Relaxed structures: Ta2NbC3

One point defect at a time was put into Ta2NbC3: Nb vacancy; Ta vacancy. The perfect cell has 30 atoms. Its lattice was held, and the atoms relaxed.

A neutral Nb vacancy in Ta2NbC3 (Immm), 30-atom cell, relaxed in PBE (VASP):
{"group": "C2/m", "cell": {"a": 10.503, "b": 9.507, "c": 7.758, "beta": 119.45}, "sites": [["C", "2b", 0, 0.5, 0], ["C", "4g", 0, 0.1666, 0], ["C", "4i", 0.1021, 0, 0.402], ["C", "4i", 0.2018, 0.5, 0.807], ["C", "8j", 0.1015, 0.3289, 0.3979], ["C", "8j", 0.1999, 0.168, 0.8008], ["Nb", "4i", 0.0941, 0, 0.8865], ["Nb", "4i", 0.1996, 0.5, 0.3103], ["Ta", "4h", 0, 0.1737, 0.5], ["Ta", "8j", 0.0956, 0.3369, 0.8923], ["Ta", "8j", 0.2093, 0.1613, 0.3007]]}

A neutral Ta vacancy in Ta2NbC3 (Immm), 30-atom cell, relaxed in PBE (VASP):
29
Lattice="4.7491 2.241 -4.7534 4.7491 2.241 4.7534 6.3321 -4.482 0" pbc="T T T"
Ta 4.749 2.241 -3.256
C 7.915 0 -3.137
C 9.491 -2.258 -1.601
C 6.303 -2.191 -1.598
Ta 9.527 -0.081 -1.577
Ta 3.091 0.032 -1.581
Ta 12.739 -0.032 -1.581
Ta 6.304 0.081 -1.577
C 9.527 2.191 -1.598
C 6.339 2.258 -1.601
Nb 7.827 -2.297 -0.052
Nb 8.003 2.297 -0.052
Nb 4.765 -2.298 -0.034
C 1.617 -0.004 0.032
C 4.755 -0.004 -0.002
C 7.915 0 -0.015
C 11.075 0.004 -0.002
C 14.214 0.004 0.032
Nb 11.066 2.298 -0.034
Nb 4.749 2.241 0.078
C 6.327 -2.242 1.601
C 9.467 -2.238 1.565
Ta 9.508 -0.055 1.612
Ta 3.253 0.046 1.633
Ta 12.577 -0.046 1.633
Ta 6.322 0.055 1.612
C 6.363 2.238 1.565
C 9.503 2.242 1.601
C 7.915 0 3.153
